Triclinic Cs2CdPbO4 from first principles

This crystal was modelled from K2CdPbO4 (P2/m) by replacing K by Cs, then rearranging the Cd and Pb atoms into a pattern of space group P-1.

How was it computed?
r2SCAN: meta-GGA DFT (VASP), gave the structure
HSE06: hybrid DFT (VASP), at the r2SCAN geometry

Computing times, on virtual CPUs of a shared Intel Xeon server
Method | k-points | One run
r2SCAN (VASP) | 3×3×3 | not given
r2SCAN (GPAW) | 3×3×3 | 35 min on 8 CPUs
TASK (VASP) | 3×3×3 | not given
B3PW91 (VASP) | 2×2×1 | not given
HSE06 (VASP) | 2×2×1 | not given
One run is the wall time to compute the 24-atom cell from scratch, at fixed geometry with those k-points, plus any analysis of its bands, orbitals and charges, which differs between methods.

Spin-orbit coupling is left out of the properties listed below, though the crystal holds Pb.

Where are the atoms?
data_Cs2CdPbO4
_symmetry_space_group_name_H-M 'P-1'
_symmetry_Int_Tables_number 2
_cell_length_a 7.062
_cell_length_b 7.876
_cell_length_c 9.331
_cell_angle_alpha 69.6
_cell_angle_beta 78.92
_cell_angle_gamma 63.48
loop_
_atom_site_label
_atom_site_fract_x
_atom_site_fract_y
_atom_site_fract_z
O1 0.0207 0.17 0.0123
O2 0.3516 0.1685 0.6901
O3 0.7167 0.1752 0.3442
O4 0.1163 0.8324 0.3178
O5 0.5533 0.1714 0.0228
O6 0.1826 0.1643 0.3588
Cs1 0.3367 0.4823 0.175
Cs2 0 0.5 0.5
Cs3 0.5 0.5 0.5
Cs4 0.8224 0.5197 0.1578
Cd1 0.6631 0.0022 0.8329
Pb1 0 0 0.5
Pb2 0.8317 0.0022 0.1661
Cd2 0.5 0 0.5

What does the calculation predict?
Band gap (eV): r2SCAN gives 1.45, HSE06 gives 2.32
Formation energy (eV/atom): r2SCAN gives −1.275
Volume per atom (Å³): r2SCAN gives 18.12
Harmonic-mean electron mass (m_e): r2SCAN gives 0.366

In r2SCAN the gap is nearly direct in this ordered cell; the valence edge is mainly O p; the conduction edge is mainly O p and Pb s.

What is known of its stability?
At 0 K, the machine-learned potential MACE-MPA-0 finds no imaginary vibration at the zone centre.